Tetragonal CaPbSn2O6 from first principles

This crystal was derived from SrPbSn2O6 (I-42m; itself made from SrRuO3 by substitution) by replacing Sr by Ca.

VASP relaxed the cell in PBE, with PBE PAW potentials (O, Ca_sv, Sn_d, Pb_d), a 520 eV cutoff, Gaussian smearing of 0.02 eV. A copy was also relaxed with the machine-learned potential MACE-MPA-0.

Computing times, on virtual CPUs of a shared server
Method | k-points | One run
PBE (VASP) | 6×6×6 | 2.4 min on 1 CPU
MACE-MPA-0 | n/a | under 1 s on 1 CPU
One run is the wall time to compute the 10-atom cell from scratch, at fixed geometry with those k-points, plus any analysis of its bands, orbitals and charges, which differs between methods.

A machine-learned potential finds that this structure, once disturbed, distorts and gains at least 32 meV per atom. Spin-orbit coupling is left out of the properties listed below, though the crystal holds Pb.

The crystal is tetragonal (I-42m). Its primitive cell in POSCAR format:
CaPbSn2O6
1.0
4.1675 0 4.0227
4.1675 0 -4.0227
-4.1675 4.0227 0
O Ca Sn Pb
6 1 2 1
Direct
0.0515 0.0515 0.632
0.5805 0.9485 0
0.9485 0.5805 0
0.4195 0.4195 0.368
0 0.5 0.5
0.5 0 0.5
0 0 0
0.75 0.25 0.5
0.25 0.75 0.5
0.5 0.5 0

Ca has 8 O at 2.46 to 2.84 Å.

At 0 K, MACE-MPA-0 finds it unstable, with imaginary vibration at the zone centre (down to 135i cm⁻¹).

Method | Band gap (eV) | Formation energy (eV/atom) | Volume per atom (Å³) | Harmonic-mean electron mass (m_e)
PBE | 1.43 | −1.782 | 13.49 | 0.393
MACE-MPA-0 | n/a | −1.943 | 13.45 | n/a

In PBE the gap is indirect; the valence edge is mainly O p and Pb s; the conduction edge is mainly Sn s and O p.